Na5Ag3Se4 (P-43m)

Na5Ag3Se4 was derived from Cu2Se (Fm-3m) by replacing Cu by Na, then replacing 37.5% of the Na by Ag in an ordered pattern.

How was it computed?
The geometry is from r2SCAN (VASP, 450 eV cutoff) under symmetry constraints. Single-point runs followed with the hybrid HSE03 (VASP). Values from LDA (VASP) and the machine-learned potential PET-MAD-S 1.6 follow a separate relaxation.

Computing times, on virtual CPUs of a shared server
Method | k-points | One run
r2SCAN (VASP) | 4×4×4 | not given
r2SCAN (GPAW) | 4×4×4 | 5.7 min on 8 CPUs
LDA (VASP) | 4×4×4 | not given
HSE03 (VASP) | 2×2×2 | not given
PET-MAD-S 1.6 | n/a | 1.1 s on 1 CPU
One run is the wall time to compute the 12-atom cell from scratch, at fixed geometry with those k-points, plus any analysis of its bands, orbitals and charges, which differs between methods.

Where are the atoms?
The crystal is cubic, P-43m (No. 215), with a = 6.558 Å. Its sites are Na 1b (1/2, 1/2, 1/2), 1a (0, 0, 0), 3c (0, 1/2, 1/2); Ag 3d (0, 0, 1/2); Se 4e (0.246, 0.246, 0.754).

What is known of its stability?
At 0 K, LDA finds no imaginary vibration at the zone centre. Its r2SCAN energy of mixing from Na2Se and Ag2Se in the Fm-3m structure is −6 meV/atom.

What does the calculation predict?
Property | Method and value
Band gap (eV) | r2SCAN gives 1.01, HSE03 gives 1.36, LDA gives 0.43
Volume per atom (Å³) | r2SCAN gives 23.51, LDA gives 21.86, PET-MAD-S 1.6 gives 23.70
Bulk modulus (GPa) | LDA gives 45, PET-MAD-S 1.6 gives 36
Harmonic-mean electron mass (m_e) | r2SCAN gives 0.144, LDA gives 0.071
Harmonic-mean hole mass (m_e) | r2SCAN gives 0.39, LDA gives 0.20
Shear modulus (GPa) | LDA gives 19, PET-MAD-S 1.6 gives 17
Debye temperature from elasticity (K) | LDA gives 236, PET-MAD-S 1.6 gives 225

In r2SCAN the gap is direct in this ordered cell; the valence edge is mainly Se p and Ag d; the conduction edge is mainly Ag s and Se s.